VNi3N (Pm-3m)

This crystal was built from VFe3N (Pm-3m; itself made from Fe3NiN by substitution) by replacing Fe by Ni.

Method
PBE: plane-wave DFT (VASP), gave the structure
SevenNet-l3i5: machine-learned potential, relaxed for itself
LAK: meta-GGA DFT (VASP), at the PBE geometry

Computing times, on virtual CPUs of a shared server
Method | k-points | One run
PBE (VASP) | 10×10×10 | 4.8 min on 1 CPU
LAK (VASP) | 10×10×10 | 16 min on 2 CPUs
SevenNet-l3i5 | n/a | under 1 s on 1 CPU
One run is the wall time to compute the 5-atom cell from scratch, at fixed geometry with those k-points, plus any analysis of its bands, orbitals and charges, which differs between methods.

The density of states is a broadened average over interpolated bands, and can be 20% or more from the value at the Fermi level itself. Bulk VNi3N was computed with parallel spins. At its relaxed geometry under PBE, the lower of two antiparallel starts ends within 15 meV per magnetic atom, so the true order is left open.

Structure
data_VNi3N
_symmetry_space_group_name_H-M 'Pm-3m'
_symmetry_Int_Tables_number 221
_cell_length_a 3.793
_cell_length_b 3.793
_cell_length_c 3.793
_cell_angle_alpha 90
_cell_angle_beta 90
_cell_angle_gamma 90
loop_
_atom_site_label
_atom_site_fract_x
_atom_site_fract_y
_atom_site_fract_z
N1 0.5 0.5 0.5
V1 0 0 0
Ni1 0 0.5 0.5

Properties
Property | Method and value
Formation energy (eV/atom) | PBE gives 0.099, SevenNet-l3i5 gives 0.032
Spin moment per atom (μB) | PBE gives 0.54, LAK gives 0.50
Volume per atom (Å³) | PBE gives 10.92, SevenNet-l3i5 gives 10.36
Bulk modulus (GPa) | SevenNet-l3i5 gives 239
Density of states at E_F (states/eV per atom) | PBE gives 1.11, LAK gives 0.88

It has no band gap in PBE, and the states at the Fermi level are mainly Ni d and V d.

Stability
At 0 K, SevenNet-l3i5 finds it unstable, with imaginary vibration at the zone centre (down to 124i cm⁻¹). In PBE it is unstable against its elements.